Relaxed structures: In2MnFeO6

One point defect at a time was put into In2MnFeO6: O vacancy (next to 3 Mn); In vacancy. The perfect cell has 30 atoms. Its lattice was held, and the atoms relaxed.

A neutral O vacancy (next to 3 Mn) in In2MnFeO6 (P-6m2), 30-atom cell, spin-polarized, relaxed in PBE (VASP):
{"group": "P-62m", "cell": {"a": 5.875, "c": 12.19}, "sites": [["Fe", "3g", 0, 0.6657, 0.5], ["In", "2e", 0, 0, 0.2513], ["In", "4h", "1/3", "2/3", 0.2468], ["Mn", "3f", 0, 0.353, 0], ["O", "1b", 0, 0, 0.5], ["O", "2c", "1/3", "2/3", 0], ["O", "2d", "1/3", "2/3", 0.5], ["O", "6i", 0, 0.3272, 0.1557], ["O", "6i", 0, 0.6647, 0.3291]]}
